Relaxed structures: HfZr3C4

A uniaxial stress strained HfZr3C4 along [111]. Positive strain is tensile. The atoms and the rest of the lattice relaxed, so that the only stress is the imposed one.

HfZr3C4 (Pm-3m), relaxed in AM05 (VASP):
{"group": "Pm-3m", "cell": {"a": 4.648}, "sites": [["C", "1a", 0, 0, 0], ["C", "3c", 0, 0.5, 0.5], ["Hf", "1b", 0.5, 0.5, 0.5], ["Zr", "3d", 0, 0, 0.5]]}

HfZr3C4 (Pm-3m), -2% uniaxial strain along [111], relaxed in r2SCAN (VASP):
{"group": "R-3m", "cell": {"a": 6.666, "c": 7.966}, "sites": [["C", "3a", 0, 0, 0], ["C", "9e", 0, 0.5, 0], ["Hf", "3b", 0, 0, 0.5], ["Zr", "9d", 0, 0.5, 0.5]]}

HfZr3C4 (Pm-3m), -2% uniaxial strain along [111], relaxed in PBEsol (GPAW):
{"group": "R-3m", "cell": {"a": 6.61, "c": 7.896}, "sites": [["C", "3a", 0, 0, 0], ["C", "9e", 0, 0.5, 0], ["Hf", "3b", 0, 0, 0.5], ["Zr", "9d", 0, 0.5, 0.5]]}

HfZr3C4 (Pm-3m), -1% uniaxial strain along [111], relaxed in r2SCAN (VASP):
{"group": "R-3m", "cell": {"a": 6.651, "c": 8.047}, "sites": [["C", "3a", 0, 0, 0], ["C", "9e", 0, 0.5, 0], ["Hf", "3b", 0, 0, 0.5], ["Zr", "9d", 0, 0.5, 0.5]]}

HfZr3C4 (Pm-3m), -1% uniaxial strain along [111], relaxed in PBEsol (GPAW):
{"group": "R-3m", "cell": {"a": 6.594, "c": 7.976}, "sites": [["C", "3a", 0, 0, 0], ["C", "9e", 0, 0.5, 0], ["Hf", "3b", 0, 0, 0.5], ["Zr", "9d", 0, 0.5, 0.5]]}

HfZr3C4 (Pm-3m), +1% uniaxial strain along [111], relaxed in r2SCAN (VASP):
{"group": "R-3m", "cell": {"a": 6.624, "c": 8.21}, "sites": [["C", "3b", 0, 0, 0.5], ["C", "9d", 0, 0.5, 0.5], ["Hf", "3a", 0, 0, 0], ["Zr", "9e", 0, 0.5, 0]]}

HfZr3C4 (Pm-3m), +1% uniaxial strain along [111], relaxed in PBEsol (GPAW):
{"group": "R-3m", "cell": {"a": 6.564, "c": 8.137}, "sites": [["C", "3b", 0, 0, 0.5], ["C", "9d", 0, 0.5, 0.5], ["Hf", "3a", 0, 0, 0], ["Zr", "9e", 0, 0.5, 0]]}

HfZr3C4 (Pm-3m), +2% uniaxial strain along [111], relaxed in r2SCAN (VASP):
{"group": "R-3m", "cell": {"a": 6.611, "c": 8.291}, "sites": [["C", "3b", 0, 0, 0.5], ["C", "9d", 0, 0.5, 0.5], ["Hf", "3a", 0, 0, 0], ["Zr", "9e", 0, 0.5, 0]]}

HfZr3C4 (Pm-3m), +2% uniaxial strain along [111], relaxed in PBEsol (GPAW):
{"group": "R-3m", "cell": {"a": 6.55, "c": 8.218}, "sites": [["C", "3b", 0, 0, 0.5], ["C", "9d", 0, 0.5, 0.5], ["Hf", "3a", 0, 0, 0], ["Zr", "9e", 0, 0.5, 0]]}

HfZr3C4 (Pm-3m), +2% uniaxial strain along [111], relaxed in AM05 (VASP):
{"group": "R-3m", "cell": {"a": 6.546, "c": 8.212}, "sites": [["C", "3b", 0, 0, 0.5], ["C", "9d", 0, 0.5, 0.5], ["Hf", "3a", 0, 0, 0], ["Zr", "9e", 0, 0.5, 0]]}

HfZr3C4 (Pm-3m), +2% uniaxial strain along [111], other dimensions held, relaxed in r2SCAN (VASP):
{"group": "R-3m", "cell": {"a": 6.637, "c": 8.291}, "sites": [["C", "3b", 0, 0, 0.5], ["C", "9d", 0, 0.5, 0.5], ["Hf", "3a", 0, 0, 0], ["Zr", "9e", 0, 0.5, 0]]}

HfZr3C4 (Pm-3m), +2% uniaxial strain along [111], other dimensions held, relaxed in PBEsol (GPAW):
{"group": "R-3m", "cell": {"a": 6.578, "c": 8.218}, "sites": [["C", "3b", 0, 0, 0.5], ["C", "9d", 0, 0.5, 0.5], ["Hf", "3a", 0, 0, 0], ["Zr", "9e", 0, 0.5, 0]]}
